Relaxed structures: Nb2C

In Nb2C, one Nb atom in 18 was replaced by Mn, Zr or Bi. All runs used one cell of 27 atoms, in which the atoms and the lattice relaxed.

Nb2C (P-3m1), relaxed in r2SCAN+rVV10:
{"group": "P-3m1", "cell": {"a": 3.127, "c": 4.971}, "sites": [["C", "1a", 0, 0, 0], ["Nb", "2d", "1/3", "2/3", 0.2512]]}

Mn substituting for Nb in Nb2C (P-3m1), 1 in 18, spin-polarized, relaxed in r2SCAN:
{"group": "R3m", "cell": {"a": 9.368, "c": 14.881}, "sites": [["C", "9b", 0.1099, 0.5549, 0.2227], ["C", "9b", 0.11, 0.555, 0.5551], ["C", "9b", 0.1107, 0.5553, 0.8898], ["Mn", "3a", 0, 0, 0.9683], ["Nb", "3a", 0, 0, 0.3069], ["Nb", "3a", 0, 0, 0.6384], ["Nb", "9b", 0.219, 0.1095, 0.1375], ["Nb", "9b", 0.2205, 0.1102, 0.8057], ["Nb", "9b", 0.2221, 0.4443, 0.1392], ["Nb", "18c", 0.0007, 0.3305, 0.9728]]}

Mn substituting for Nb in Nb2C (P-3m1), 1 in 18, spin-polarized, relaxed in PBEsol:
{"group": "R3m", "cell": {"a": 9.28, "c": 14.752}, "sites": [["C", "9b", 0.1094, 0.2189, 0.89], ["C", "9b", 0.1095, 0.5547, 0.2228], ["C", "9b", 0.1104, 0.5552, 0.8898], ["Mn", "3a", 0, 0, 0.9591], ["Nb", "3a", 0, 0, 0.3067], ["Nb", "3a", 0, 0, 0.6388], ["Nb", "9b", 0.2206, 0.1103, 0.1378], ["Nb", "9b", 0.2214, 0.1107, 0.8056], ["Nb", "9b", 0.2218, 0.1109, 0.473], ["Nb", "18c", 0.0008, 0.3303, 0.9731]]}

Mn substituting for Nb in Nb2C (P-3m1), 1 in 18, spin-polarized, relaxed in r2SCAN+rVV10:
{"group": "R3m", "cell": {"a": 9.348, "c": 14.85}, "sites": [["C", "9b", 0.1099, 0.5549, 0.2227], ["C", "9b", 0.1103, 0.5552, 0.5552], ["C", "9b", 0.1107, 0.5553, 0.8898], ["Mn", "3a", 0, 0, 0.9683], ["Nb", "3a", 0, 0, 0.307], ["Nb", "3a", 0, 0, 0.6386], ["Nb", "9b", 0.219, 0.1095, 0.1372], ["Nb", "9b", 0.2205, 0.1103, 0.8055], ["Nb", "9b", 0.2221, 0.4443, 0.1391], ["Nb", "18c", 0.0007, 0.3304, 0.9729]]}

Zr substituting for Nb in Nb2C (P-3m1), 1 in 18, relaxed in r2SCAN:
{"group": "R3m", "cell": {"a": 9.424, "c": 15.004}, "sites": [["C", "9b", 0.1072, 0.5536, 0.5547], ["C", "9b", 0.1108, 0.2217, 0.5548], ["C", "9b", 0.1109, 0.2218, 0.2227], ["Nb", "3a", 0, 0, 0.3062], ["Nb", "3a", 0, 0, 0.6377], ["Nb", "9b", 0.2214, 0.1107, 0.8052], ["Nb", "9b", 0.2214, 0.4429, 0.8069], ["Nb", "9b", 0.2216, 0.4432, 0.1377], ["Nb", "18c", 0.0014, 0.3341, 0.3055], ["Zr", "3a", 0, 0, 0.977]]}

Zr substituting for Nb in Nb2C (P-3m1), 1 in 18, relaxed in PBEsol:
{"group": "R3m", "cell": {"a": 9.354, "c": 14.887}, "sites": [["C", "9b", 0.1076, 0.5538, 0.555], ["C", "9b", 0.1109, 0.2217, 0.5548], ["C", "9b", 0.1109, 0.2218, 0.2226], ["Nb", "3a", 0, 0, 0.306], ["Nb", "3a", 0, 0, 0.6375], ["Nb", "9b", 0.2214, 0.4428, 0.807], ["Nb", "9b", 0.2215, 0.1107, 0.8053], ["Nb", "9b", 0.2216, 0.4431, 0.1378], ["Nb", "18c", 0.0017, 0.3342, 0.3053], ["Zr", "3a", 0, 0, 0.9772]]}

Zr substituting for Nb in Nb2C (P-3m1), 1 in 18, relaxed in r2SCAN+rVV10:
{"group": "R3m", "cell": {"a": 9.405, "c": 14.974}, "sites": [["C", "9b", 0.1072, 0.5536, 0.5548], ["C", "9b", 0.1108, 0.2217, 0.5548], ["C", "9b", 0.1109, 0.2218, 0.2227], ["Nb", "3a", 0, 0, 0.3063], ["Nb", "3a", 0, 0, 0.6379], ["Nb", "9b", 0.2214, 0.1107, 0.805], ["Nb", "9b", 0.2214, 0.4429, 0.8067], ["Nb", "9b", 0.2216, 0.4432, 0.1375], ["Nb", "18c", 0.0014, 0.3341, 0.3057], ["Zr", "3a", 0, 0, 0.9772]]}

Bi substituting for Nb in Nb2C (P-3m1), 1 in 18, relaxed in r2SCAN:
{"group": "R3m", "cell": {"a": 9.404, "c": 15.192}, "sites": [["Bi", "3a", 0, 0, 0.0025], ["C", "9b", 0.1061, 0.553, 0.5507], ["C", "9b", 0.1103, 0.5552, 0.2199], ["C", "9b", 0.1108, 0.2216, 0.2239], ["Nb", "3a", 0, 0, 0.3083], ["Nb", "3a", 0, 0, 0.6339], ["Nb", "9b", 0.2195, 0.1098, 0.8032], ["Nb", "9b", 0.221, 0.4421, 0.8103], ["Nb", "9b", 0.2217, 0.4435, 0.1383], ["Nb", "18c", 0.0022, 0.3351, 0.6361]]}

Bi substituting for Nb in Nb2C (P-3m1), 1 in 18, relaxed in PBEsol:
{"group": "R3m", "cell": {"a": 9.336, "c": 15.078}, "sites": [["Bi", "3a", 0, 0, 0.0017], ["C", "9b", 0.1067, 0.5533, 0.5514], ["C", "9b", 0.1103, 0.5552, 0.2197], ["C", "9b", 0.1108, 0.2216, 0.2237], ["Nb", "3a", 0, 0, 0.308], ["Nb", "3a", 0, 0, 0.6337], ["Nb", "9b", 0.2192, 0.1096, 0.8034], ["Nb", "9b", 0.221, 0.4419, 0.8103], ["Nb", "9b", 0.2216, 0.4433, 0.1383], ["Nb", "18c", 0.0021, 0.3348, 0.6361]]}

Bi substituting for Nb in Nb2C (P-3m1), 1 in 18, relaxed in r2SCAN+rVV10:
{"group": "R3m", "cell": {"a": 9.386, "c": 15.149}, "sites": [["Bi", "3a", 0, 0, 0.002], ["C", "9b", 0.1063, 0.5531, 0.5509], ["C", "9b", 0.1103, 0.5552, 0.2199], ["C", "9b", 0.1108, 0.2216, 0.2239], ["Nb", "3a", 0, 0, 0.3084], ["Nb", "3a", 0, 0, 0.6341], ["Nb", "9b", 0.2195, 0.1098, 0.803], ["Nb", "9b", 0.221, 0.442, 0.8101], ["Nb", "9b", 0.2217, 0.4434, 0.1381], ["Nb", "18c", 0.0022, 0.335, 0.6363]]}
